Relaxed structures: Sc3In2N5

Biaxial strain was applied to Sc3In2N5 in the (0001) plane. Positive strain is tensile. Indices refer to the conventional cell of the ordered crystal (R-3m). On the cubic axes of the simpler crystal in which Sc and In aren't told apart, (0001) is of the type {111}. The atoms and the rest of the lattice relaxed, so that the only stress is the imposed one.

Sc3In2N5 (R-3m), -3% biaxial strain in the (0001) plane, relaxed in PBEsol (VASP):
{"group": "R-3m", "cell": {"a": 3.137, "c": 39.559}, "sites": [["In", "6c", 0, 0, 0.4003], ["N", "3b", 0, 0, 0.5], ["N", "6c", 0, 0, 0.1021], ["N", "6c", 0, 0, 0.3015], ["Sc", "3a", 0, 0, 0], ["Sc", "6c", 0, 0, 0.1996]]}

Sc3In2N5 (R-3m), -1.5% biaxial strain in the (0001) plane, relaxed in PBEsol (VASP):
{"group": "R-3m", "cell": {"a": 3.185, "c": 39.23}, "sites": [["In", "6c", 0, 0, 0.4003], ["N", "3b", 0, 0, 0.5], ["N", "6c", 0, 0, 0.102], ["N", "6c", 0, 0, 0.3016], ["Sc", "3a", 0, 0, 0], ["Sc", "6c", 0, 0, 0.1997]]}

Sc3In2N5 (R-3m), +1.5% biaxial strain in the (0001) plane, relaxed in PBEsol (VASP):
{"group": "R-3m", "cell": {"a": 3.282, "c": 38.588}, "sites": [["In", "6c", 0, 0, 0.4002], ["N", "3b", 0, 0, 0.5], ["N", "6c", 0, 0, 0.102], ["N", "6c", 0, 0, 0.3016], ["Sc", "3a", 0, 0, 0], ["Sc", "6c", 0, 0, 0.1998]]}

Sc3In2N5 (R-3m), +3% biaxial strain in the (0001) plane, relaxed in PBEsol (VASP):
{"group": "R-3m", "cell": {"a": 3.331, "c": 38.272}, "sites": [["In", "6c", 0, 0, 0.4002], ["N", "3b", 0, 0, 0.5], ["N", "6c", 0, 0, 0.102], ["N", "6c", 0, 0, 0.3017], ["Sc", "3a", 0, 0, 0], ["Sc", "6c", 0, 0, 0.1998]]}

Sc3In2N5 (R-3m), +3% biaxial strain in the (0001) plane, other dimensions held, relaxed in PBEsol (VASP):
{"group": "R-3m", "cell": {"a": 3.331, "c": 38.906}, "sites": [["In", "6c", 0, 0, 0.4002], ["N", "3b", 0, 0, 0.5], ["N", "6c", 0, 0, 0.102], ["N", "6c", 0, 0, 0.3017], ["Sc", "3a", 0, 0, 0], ["Sc", "6c", 0, 0, 0.1998]]}
